Relaxed structures: RbK3O2

In RbK3O2, every O atom was replaced by S or Se. Each began in the structure of RbK3O2, and the atoms and the lattice relaxed within its symmetry.

RbK3O2 (P-4m2), relaxed in PBEsol (VASP):
{"group": "P-4m2", "cell": {"a": 4.556, "c": 6.444}, "sites": [["K", "1b", 0.5, 0.5, 0], ["K", "1c", 0.5, 0.5, 0.5], ["K", "1d", 0, 0, 0.5], ["O", "2g", 0, 0.5, 0.2564], ["Rb", "1a", 0, 0, 0]]}

RbK3O2 (P-4m2), relaxed in optPBE-vdW (VASP):
{"group": "P-4m2", "cell": {"a": 4.639, "c": 6.561}, "sites": [["K", "1b", 0.5, 0.5, 0], ["K", "1c", 0.5, 0.5, 0.5], ["K", "1d", 0, 0, 0.5], ["O", "2g", 0, 0.5, 0.2571], ["Rb", "1a", 0, 0, 0]]}

RbK3O2 (P-4m2), relaxed in LDA (SIESTA):
{"group": "P-4m2", "cell": {"a": 4.425, "c": 6.257}, "sites": [["K", "1b", 0.5, 0.5, 0], ["K", "1c", 0.5, 0.5, 0.5], ["K", "1d", 0, 0, 0.5], ["O", "2g", 0, 0.5, 0.2572], ["Rb", "1a", 0, 0, 0]]}

RbK3S2 (P-4m2), relaxed in PBEsol (VASP):
{"group": "P-4m2", "cell": {"a": 5.257, "c": 7.434}, "sites": [["K", "1b", 0.5, 0.5, 0], ["K", "1c", 0.5, 0.5, 0.5], ["K", "1d", 0, 0, 0.5], ["Rb", "1a", 0, 0, 0], ["S", "2g", 0, 0.5, 0.2566]]}

RbK3Se2 (P-4m2), relaxed in PBEsol (VASP):
{"group": "P-4m2", "cell": {"a": 5.453, "c": 7.708}, "sites": [["K", "1b", 0.5, 0.5, 0], ["K", "1c", 0.5, 0.5, 0.5], ["K", "1d", 0, 0, 0.5], ["Rb", "1a", 0, 0, 0], ["Se", "2g", 0, 0.5, 0.2564]]}

RbK3Se2 (P-4m2), relaxed in optPBE-vdW (VASP):
{"group": "P-4m2", "cell": {"a": 5.528, "c": 7.817}, "sites": [["K", "1b", 0.5, 0.5, 0], ["K", "1c", 0.5, 0.5, 0.5], ["K", "1d", 0, 0, 0.5], ["Rb", "1a", 0, 0, 0], ["Se", "2g", 0, 0.5, 0.2571]]}

RbK3Se2 (P-4m2), relaxed in LDA (SIESTA):
{"group": "P-4m2", "cell": {"a": 5.319, "c": 7.521}, "sites": [["K", "1b", 0.5, 0.5, 0], ["K", "1c", 0.5, 0.5, 0.5], ["K", "1d", 0, 0, 0.5], ["Rb", "1a", 0, 0, 0], ["Se", "2g", 0, 0.5, 0.2569]]}
